Computed properties of YNbN2 (R-3m)

YNbN2 was built from YTaN2 (R-3m) by replacing Ta by Nb.

Our DFT code relaxed the cell in r2SCAN, with our DFT code's soft PAW datasets, plane waves to 500 eV, Gaussian smearing of 0.1 eV. A copy was also relaxed with the hybrid HSE06 (our DFT code).

Computing times, on virtual CPUs of a shared AMD EPYC server
Method | k-points | One run
r2SCAN (our DFT code) | 12×12×12 | 35 s on 1 CPU
r2SCAN (VASP) | 12×12×12 | not given
r2SCAN+SOC (our DFT code) | 12×12×12 | 72 s on 1 CPU
HSE12s+SOC (our DFT code) | 10×10×10 | 1.9 min on 12 CPUs
HSE06 (our DFT code) | 10×10×10 | 37 s on 4 CPUs
PBEsol+DMFT (w2dynamics) | 16×16×16 | not given
One run is the wall time to compute the 4-atom cell from scratch, at fixed geometry with those k-points, plus any analysis of its bands, orbitals and charges, which differs between methods. DMFT's k-points and times are for primitive cells, which can have fewer atoms, and one run covers its bands and all the iterations of its loop.

The plasma energy is the unscreened one, from the bands' slopes on the Fermi surface, which was sampled on a fine grid of its own, and not on the k-mesh. It is not the plasmon's energy, which is shifted by transitions between bands. Among metals that have been measured, Drude fits to optical data mostly come within 10% of such values for simple and noble metals. They are up to about 40% lower for transition metals and their compounds, and lower still for strongly correlated ones. The mean over directions is a root mean square. The product ρλ of resistivity and mean free path follows from the Fermi surface alone, which was sampled on a fine grid of its own, and not on the k-mesh. It assumes one mean free path λ for all electrons, and gives neither ρ nor λ by itself. The smaller it is, the less resistivity a thin film's or wire's surfaces add. As a guide to real films it is rough: among metals that have been measured, fits to resistivity against thickness match it for some, and are larger for most, at times tenfold. The mean over directions is a harmonic one, and can be far from the value in any one direction: here the values in the basal plane and along c differ by a factor of up to 2.0. HSE06 tends to make a metal's bands too wide and its moments too large, so a GGA is often nearer to measurement.

{"space_group": "R-3m (No. 166, hexagonal axes)", "abc_angstrom": [3.247, 3.247, 16.119], "angles": [90, 90, 120], "sites": [["N", "6c", 0, 0, 0.2421], ["Y", "3a", 0, 0, 0], ["Nb", "3b", 0, 0, 0.5]]}

At 0 K, PBEsol in our DFT code finds an imaginary vibration in a supercell of 500 atoms, which may only come from too few k-points, though HSE06 finds no imaginary vibration at the zone centre.

Formation energy (eV/atom): r2SCAN gives −1.571, HSE06 gives −1.451
Volume per atom (Å³): r2SCAN gives 12.26, HSE06 gives 12.06
Drude plasma energy (mean over directions), in eV: r2SCAN gives 5.37
Resistivity times mean free path, ρλ (mean over directions), in 10⁻¹⁶ Ω m²: r2SCAN gives 10.9

It has no band gap in r2SCAN, and the states at the Fermi level are mainly Nb d. It has none in HSE12s+SOC or HSE06 either. Dynamical mean-field theory (PBEsol+DMFT in w2dynamics; U = 3.1 eV and J = 0.48 eV on Nb d; a static U of 6 eV on N p) describes the paramagnet at 600 K. Such results depend on U and J, and some true Mott insulators stay metals. The paramagnet is a Fermi liquid. It has a mass enhancement of 1.1 and no large unscreened d moment.